Computed properties of Ni8Zn (I4/mmm)

Ni8Zn was built from Ni8Al (I4/mmm) by replacing Al by Zn.

The geometry is from r2SCAN (our DFT code, 500 eV cutoff) under symmetry constraints. Values from the hybrid HSE06 (our DFT code), PBEsol (our DFT code) and the machine-learned potential MACE-MPA-0 follow a separate relaxation.

Computing times, on virtual CPUs of a shared AMD EPYC server
Method | k-points | One run
r2SCAN (our DFT code) | 10×10×10 | 3.3 min on 1 CPU
PBEsol (our DFT code) | 10×10×10 | 1.9 min on 1 CPU
r2SCAN (our DFT code, second run) | 10×10×10 | 2 min on 4 CPUs
SCAN+rVV10 (VASP) | 10×10×10 | not given
HSE06 (our DFT code) | 10×10×10 | 2.4 min on 16 CPUs
HISS (our DFT code) | 10×10×10 | 2.4 min on 16 CPUs
MACE-MPA-0 | n/a | under 1 s on 1 CPU
PBEsol+DMFT (w2dynamics) | 10×10×10 | not given
One run is the wall time to compute the 9-atom cell from scratch, at fixed geometry with those k-points, plus any analysis of its bands, orbitals and charges, which differs between methods. DMFT's k-points and times are for primitive cells, which can have fewer atoms, and one run covers its bands and all the iterations of its loop.

r2SCAN tends to overstate a metal's moments. HSE06 tends to make a metal's bands too wide and its moments too large, so a GGA is often nearer to measurement. The density of states is a broadened average over interpolated bands, and can be 20% or more from the value at the Fermi level itself. Bulk Ni8Zn was computed with parallel spins. At its relaxed geometry under PBEsol, the lower of two antiparallel starts ends within 15 meV per magnetic atom, so the true order is left open. That test may not hold for r2SCAN, which finds much larger moments.

The crystal is tetragonal, I4/mmm (No. 139), with a = 7.431 Å, c = 3.498 Å. Its sites are Zn 2a (0, 0, 0); Ni 8h (0.331, 0.331, 0), 8i (0, 0.336, 0).

At 0 K, PBEsol finds no imaginary vibration at the zone centre.

Property | r2SCAN | HSE06 | PBEsol | MACE-MPA-0
Formation energy (eV/atom) | −0.033 | −0.104 | −0.048 | −0.046
Spin moment per atom (μB) | 0.52 | 0.62 | 0.41 | n/a
Volume per atom (Å³) | 10.73 | 11.34 | 10.59 | 11.14
Bulk modulus (GPa) | 205 | n/a | 216 | 190
Density of states at E_F (states/eV per atom) | 1.15 | 0.22 | 1.55 | n/a
Shear modulus (GPa) | 95 | n/a | 97 | 81
Debye temperature from elasticity (K) | 484 | n/a | 489 | 452
Highest phonon at Γ (cm⁻¹) | n/a | n/a | 274 | 245

It has no band gap in r2SCAN, and the states at the Fermi level are mainly Ni d. It has none in HSE06 either. Dynamical mean-field theory (PBEsol+DMFT in w2dynamics; U = 8.5 eV and J = 0.93 eV on Ni d) describes the paramagnet at 600 K. Such results depend on U and J. The paramagnet is a Fermi liquid. It has a mass enhancement of 2.2 and no large unscreened d moment.